Computed properties of Co3As (Pm-3n)

This crystal was modelled from Fe3As (Pm-3m) by relaxing it anew from a structure of space group Pm-3n, then replacing Fe by Co.

The geometry is from PBEsol (our DFT code, 420 eV cutoff) under symmetry constraints. Single-point runs followed with the hybrid HSE06 (our DFT code). Values from the machine-learned potential SevenNet-0 and r2SCAN (our DFT code) follow a separate relaxation.

Computing times, on virtual CPUs of a shared AMD EPYC server
Method | k-points | One run
PBEsol (our DFT code) | 8×8×8 | 42 s on 1 CPU
r2SCAN (our DFT code) | 8×8×8 | 35 s on 1 CPU
MS-PBEl (VASP) | 8×8×8 | not given
HSE06 (our DFT code) | 7×7×7 | 60 s on 12 CPUs
HISS (our DFT code) | 7×7×7 | 72 s on 12 CPUs
SevenNet-0 | n/a | under 1 s on 1 CPU
PBEsol+DMFT (w2dynamics) | 14×14×14 | not given
One run is the wall time to compute the 8-atom cell from scratch, at fixed geometry with those k-points, plus any analysis of its bands, orbitals and charges, which differs between methods. DMFT's k-points and times are for primitive cells, which can have fewer atoms, and one run covers its bands and all the iterations of its loop.

A machine-learned potential finds that this structure, once disturbed, distorts and gains at least 55 meV per atom. HSE06 tends to make a metal's bands too wide and its moments too large, so a GGA is often nearer to measurement. The density of states is a broadened average over interpolated bands, and can be 20% or more from the value at the Fermi level itself. Bulk Co3As was computed with parallel spins. At its relaxed geometry under PBEsol, one antiparallel start ends about 55 meV per magnetic atom higher, and no other order was tried.

The crystal is cubic, Pm-3n (No. 223), with a = 4.483 Å. Its sites are Co 6c (0, 1/2, 1/4); As 2a (0, 0, 0).

At 0 K, PBEsol finds it unstable, with imaginary vibration at the zone centre (down to 69i cm⁻¹). In PBEsol it is unstable against its elements.

Property | PBEsol | HSE06 | SevenNet-0 | r2SCAN
Formation energy (eV/atom) | 0.070 | n/a | 0.050 | 0.128
Spin moment per atom (μB) | 1.02 | 1.47 | n/a | 1.22
Volume per atom (Å³) | 11.26 | n/a | 11.51 | 11.67
Density of states at E_F (states/eV per atom) | 1.52 | 0.23 | n/a | 0.89
Highest phonon at Γ (cm⁻¹) | 349 | n/a | 303 | 301

It has no band gap in PBEsol, and the states at the Fermi level are mainly Co d. It has none in HSE06 or HISS either. Dynamical mean-field theory (PBEsol+DMFT in w2dynamics; U = 7.3 eV and J = 0.88 eV on Co d; a static U of 2 eV on As p) describes the paramagnet at 600 K. Such results depend on U and J, and some true Mott insulators stay metals. The paramagnet is a Fermi liquid. It has a mass enhancement of 2.2 and unscreened d moments of up to 0.7 μB.